Relaxed structures: Ni3Fe

Biaxial strain was applied to Ni3Fe in the (001) plane. Positive strain is tensile. The atoms and the rest of the lattice relaxed, so that the only stress is the imposed one.

Ni3Fe (I4/mmm), -2.4% biaxial strain in the (001) plane, spin-polarized, relaxed in PBEsol (VASP):
{"group": "I4/mmm", "cell": {"a": 3.401, "c": 7.162}, "sites": [["Fe", "2a", 0, 0, 0], ["Ni", "2b", 0, 0, 0.5], ["Ni", "4d", 0, 0.5, 0.25]]}

Ni3Fe (I4/mmm), -1.2% biaxial strain in the (001) plane, spin-polarized, relaxed in PBEsol (VASP):
{"group": "I4/mmm", "cell": {"a": 3.443, "c": 7.066}, "sites": [["Fe", "2a", 0, 0, 0], ["Ni", "2b", 0, 0, 0.5], ["Ni", "4d", 0, 0.5, 0.25]]}

Ni3Fe (I4/mmm), +1.2% biaxial strain in the (001) plane, spin-polarized, relaxed in PBEsol (VASP):
{"group": "I4/mmm", "cell": {"a": 3.526, "c": 6.872}, "sites": [["Fe", "2a", 0, 0, 0], ["Ni", "2b", 0, 0, 0.5], ["Ni", "4d", 0, 0.5, 0.25]]}

Ni3Fe (I4/mmm), +2.4% biaxial strain in the (001) plane, spin-polarized, relaxed in PBEsol (VASP):
{"group": "I4/mmm", "cell": {"a": 3.568, "c": 6.771}, "sites": [["Fe", "2a", 0, 0, 0], ["Ni", "2b", 0, 0, 0.5], ["Ni", "4d", 0, 0.5, 0.25]]}

Ni3Fe (I4/mmm), +2.4% biaxial strain in the (001) plane, other dimensions held, spin-polarized, relaxed in PBEsol (VASP):
{"group": "I4/mmm", "cell": {"a": 3.568, "c": 6.97}, "sites": [["Fe", "2a", 0, 0, 0], ["Ni", "2b", 0, 0, 0.5], ["Ni", "4d", 0, 0.5, 0.25]]}
